Computed properties of CsLiSnCl6 (P312)

The starting structure is a calculated one from the Alexandria database (agm005089014).

HSE06: hybrid DFT (VASP), gave the structure
r2SCAN: meta-GGA DFT (VASP), relaxed for itself
MACE-MPA-0+D3(BJ): machine-learned potential, relaxed for itself
SCAN+rVV10: meta-GGA DFT (VASP), at the HSE06 geometry

Computing times, on virtual CPUs of a shared Intel Xeon server
Method | k-points | One run
HSE06 (VASP) | 2×2×2 | 4.7 min on 1 CPU
r2SCAN (VASP) | 5×5×4 | 4.5 min on 1 CPU
SCAN+rVV10 (VASP) | 5×5×4 | 8 min on 1 CPU
sX-LDA (VASP) | 3×3×2 | 2 min on 12 CPUs
MACE-MPA-0+D3(BJ) | n/a | under 1 s on 1 CPU
One run is the wall time to compute the 9-atom cell from scratch, at fixed geometry with those k-points, plus any analysis of its bands, orbitals and charges, which differs between methods. Semilocal runs correct the energies, forces and stresses of HSE06 (VASP) for a coarse k-mesh, and a single run's time leaves them out.

SCAN+rVV10 is the meta-GGA SCAN with nonlocal correlation for dispersion forces. SCAN+rVV10 typically makes a semiconductor's gap 0.8 eV too narrow. The HSE06 k-mesh is coarse, which can put its gap about 0.1 eV off.

Band gap (eV): HSE06 gives 4.54, r2SCAN gives 3.62, SCAN+rVV10 gives 3.62
Formation energy (eV/atom): HSE06 gives −1.504, r2SCAN gives −1.643, MACE-MPA-0+D3(BJ) gives −1.643
Volume per atom (Å³): HSE06 gives 32.72, r2SCAN gives 32.14, MACE-MPA-0+D3(BJ) gives 31.89
Bulk modulus (GPa): MACE-MPA-0+D3(BJ) gives 14
Harmonic-mean electron mass (m_e): r2SCAN gives 1.231
Shear modulus (GPa): MACE-MPA-0+D3(BJ) gives 6
Debye temperature from elasticity (K): MACE-MPA-0+D3(BJ) gives 161

In HSE06 the gap is nearly direct; the conduction edge is mainly Sn s and Cl p.

At 0 K, PBEsol in the program VASP finds no imaginary vibration at the zone centre.

{"space_group": "P312 (No. 149)", "abc_angstrom": [6.595, 6.595, 7.818], "angles": [90, 90, 120], "sites": [["Li", "1d", 0.3333, 0.6667, 0.5], ["Cl", "6l", 0.638, 0.0167, 0.3198], ["Sn", "1f", 0.6667, 0.3333, 0.5], ["Cs", "1a", 0, 0, 0]]}

Cs has 6 Cl at 3.50 Å; Li has 6 Cl at 2.59 Å; Sn has 6 Cl at 2.45 Å.